Relaxed structures: SnHf3O8

Biaxial strain was applied to SnHf3O8 in the (0001) plane. Positive strain is tensile. The atoms and the rest of the lattice relaxed, so that the only stress is the imposed one.

SnHf3O8 (P3m1), +0.5% biaxial strain in the (0001) plane, relaxed in LDA (VASP):
{"group": "P3m1", "cell": {"a": 6.302, "c": 10.158}, "sites": [["Hf", "1b", "1/3", "2/3", 0.9376], ["Hf", "1c", "2/3", "1/3", 0.062], ["Hf", "1c", "2/3", "1/3", 0.4402], ["O", "1b", "1/3", "2/3", 0.7495], ["O", "1c", "2/3", "1/3", 0.2513], ["O", "3d", 0.0001, 0.5, 0.4993], ["O", "3d", 0.0004, 0.5002, 0.0004], ["Sn", "1b", "1/3", "2/3", 0.5604]]}

SnHf3O8 (P3m1), +1% biaxial strain in the (0001) plane, relaxed in LDA (VASP):
{"group": "P3m1", "cell": {"a": 6.334, "c": 10.086}, "sites": [["Hf", "1b", "1/3", "2/3", 0.9388], ["Hf", "1c", "2/3", "1/3", 0.0608], ["Hf", "1c", "2/3", "1/3", 0.4414], ["O", "1b", "1/3", "2/3", 0.7496], ["O", "1c", "2/3", "1/3", 0.2514], ["O", "3d", 0.0001, 0.5001, 0.4992], ["O", "3d", 0.0003, 0.5002, 0.0005], ["Sn", "1b", "1/3", "2/3", 0.5591]]}

SnHf3O8 (P3m1), +1.5% biaxial strain in the (0001) plane, relaxed in LDA (VASP):
{"group": "P3m1", "cell": {"a": 6.365, "c": 10.015}, "sites": [["Hf", "1b", "1/3", "2/3", 0.9401], ["Hf", "1c", "2/3", "1/3", 0.0596], ["Hf", "1c", "2/3", "1/3", 0.4426], ["O", "1b", "1/3", "2/3", 0.7497], ["O", "1c", "2/3", "1/3", 0.2514], ["O", "3d", 0.0001, 0.5001, 0.4991], ["O", "3d", 0.0003, 0.5001, 0.0005], ["Sn", "1b", "1/3", "2/3", 0.5578]]}

SnHf3O8 (P3m1), +1.5% biaxial strain in the (0001) plane, other dimensions held, relaxed in LDA (VASP):
{"group": "P3m1", "cell": {"a": 6.365, "c": 10.229}, "sites": [["Hf", "1b", "1/3", "2/3", 0.938], ["Hf", "1c", "2/3", "1/3", 0.0616], ["Hf", "1c", "2/3", "1/3", 0.4402], ["O", "1b", "1/3", "2/3", 0.7498], ["O", "1c", "2/3", "1/3", 0.2512], ["O", "3d", 0.0003, 0.5002, 0.0004], ["O", "3d", 0.5001, 0.0003, 0.4992], ["Sn", "1b", "1/3", "2/3", 0.5603]]}
